Relaxed structures: HfTaSe4

In a sheet of HfTaSe4, a fraction x of the Hf atoms was replaced by Zr. Every composition used one cell of 12 atoms with 2 of these sites, and the atoms and the in-plane lattice relaxed.

A sheet of HfZrTa2Se8, relaxed in PBE (GPAW):
12
Lattice="0 -7.2491 0 6.3038 3.6245 0 0 0 16.2598" pbc="T T F"
Se 2.138 -3.625 6.518
Se 5.196 -1.8 6.495
Se 2.152 0 6.512
Se 5.196 1.8 6.495
Hf 0 -3.625 8.13
Ta 3.152 -1.812 8.13
Zr 0 0 8.13
Ta 3.152 1.812 8.13
Se 4.152 -3.625 9.748
Se 4.165 0 9.742
Se 1.107 -5.425 9.765
Se 1.107 -1.824 9.765

A sheet of ZrTaSe4, relaxed in PBE (GPAW):
12
Lattice="0 -7.2548 0 6.3106 3.6274 0 0 0 16.2629" pbc="T T F"
Se 2.154 -3.627 6.515
Se 5.194 -1.814 6.492
Se 2.154 0 6.515
Se 5.194 1.814 6.492
Zr 0 -3.627 8.131
Ta 3.155 -1.814 8.131
Zr 0 0 8.131
Ta 3.155 1.814 8.131
Se 4.157 -3.627 9.748
Se 4.157 0 9.748
Se 1.117 -5.441 9.771
Se 1.117 -1.814 9.771
